Relaxed structures: CoTa2Se6

In CoTa2Se6, a fraction x of the Ta atoms was replaced by Nb. Every composition used one cell of 9 atoms with 2 of these sites, and the atoms and the lattice relaxed.

CoTa2Se6 (C2/m), unstable to distortion according to a learned potential, relaxed in rev-vdW-DF2 (VASP):
{"group": "C2/m", "cell": {"a": 12.665, "b": 3.343, "c": 10.415, "beta": 118.62}, "sites": [["Co", "2a", 0, 0, 0], ["Se", "4i", 0.0014, 0, 0.7756], ["Se", "4i", 0.1585, 0.5, 0.5376], ["Se", "4i", 0.2091, 0, 0.1164], ["Ta", "4i", 0.1743, 0.5, 0.284]]}

CoTaNbSe6 (Cm), unstable to distortion according to a learned potential, relaxed in rev-vdW-DF2 (VASP):
{"group": "Cm", "cell": {"a": 12.633, "b": 3.339, "c": 10.399, "beta": 118.53}, "sites": [["Co", "2a", 0.0003, 0, 0.0006], ["Nb", "2a", 0.1743, 0.5, 0.2833], ["Se", "2a", 0.0018, 0, 0.7756], ["Se", "2a", 0.1584, 0.5, 0.5378], ["Se", "2a", 0.2091, 0, 0.1156], ["Se", "2a", 0.2905, 0.5, 0.884], ["Se", "2a", 0.3418, 0, 0.4628], ["Se", "2a", 0.4977, 0.5, 0.2237], ["Ta", "2a", 0.3261, 0, 0.7165]]}

CoNb2Se6 (C2/m), unstable to distortion according to a learned potential, relaxed in rev-vdW-DF2 (VASP):
{"group": "C2/m", "cell": {"a": 12.605, "b": 3.334, "c": 10.384, "beta": 118.48}, "sites": [["Co", "2a", 0, 0, 0], ["Nb", "4i", 0.1739, 0.5, 0.2827], ["Se", "4i", 0.0027, 0, 0.7762], ["Se", "4i", 0.1581, 0.5, 0.5374], ["Se", "4i", 0.2095, 0, 0.1152]]}
